CdNb2O6 (Amm2)

CdNb2O6 was derived from ZnV2O6 (Amm2) by replacing Zn by Cd, then replacing V by Nb.

Method
The geometry is from HSE06 (VASP, 520 eV cutoff) under symmetry constraints. Single-point runs followed with SCAN (VASP). Values from r2SCAN (VASP) and the machine-learned potential PET-OMAD-S+D3(BJ) follow a separate relaxation.

Computing times, on virtual CPUs of a shared Intel Xeon server
Method | k-points | One run
HSE06 (VASP) | 3×3×3 | 4.6 min on 12 CPUs
r2SCAN (VASP) | 5×5×5 | 5.6 min on 1 CPU
SCAN (VASP) | 5×5×5 | 7.4 min on 1 CPU
DD-RSH-CAM (VASP) | 3×3×3 | 5.7 min on 8 CPUs
PET-OMAD-S+D3(BJ) | n/a | under 1 s on 1 CPU
One run is the wall time to compute the 9-atom cell from scratch, at fixed geometry with those k-points, plus any analysis of its bands, orbitals and charges, which differs between methods. One run of DD-RSH-CAM (VASP) leaves out the run for its permittivity. Semilocal runs correct the energies, forces and stresses of HSE06 (VASP) for a coarse k-mesh, and a single run's time leaves them out.

The HSE06 k-mesh is coarse, which can put its gap about 0.05 eV off.

Structure
Orthorhombic, Amm2 (No. 38), with a = 5.554 Å, b = 5.939 Å, c = 10.685 Å
O 2a (0, 0, 0.7984), 2b (1/2, 0, 0.3504), 8f (0.241, 0.290, 0.0673)
Nb 2a (0, 0, 0.6329), 2b (1/2, 0, 0.5093)
Cd 2a (0, 0, 0.9991)

Nb has 5 O at 1.70 to 2.00 Å; Cd has 5 O at 2.14 to 2.30 Å.

Properties
Property | Method and value
Band gap (eV) | HSE06 gives 4.66, r2SCAN gives 3.49, SCAN gives 3.51
Formation energy (eV/atom) | HSE06 gives −2.362, r2SCAN gives −2.442
Volume per atom (Å³) | HSE06 gives 19.58, r2SCAN gives 19.58, PET-OMAD-S+D3(BJ) gives 18.95
Bulk modulus (GPa) | PET-OMAD-S+D3(BJ) gives 56
Harmonic-mean electron mass (m_e) | r2SCAN gives 1.299, SCAN gives 1.198
Shear modulus (GPa) | PET-OMAD-S+D3(BJ) gives 9
Debye temperature from elasticity (K) | PET-OMAD-S+D3(BJ) gives 198

In HSE06 the gap is indirect; the conduction edge is mainly Nb d. The hybrid DD-RSH-CAM in the program VASP disagrees on the band gap, giving 6.75 eV.

Stability
At 0 K, SG4 in the program VASP finds no imaginary vibration at the zone centre.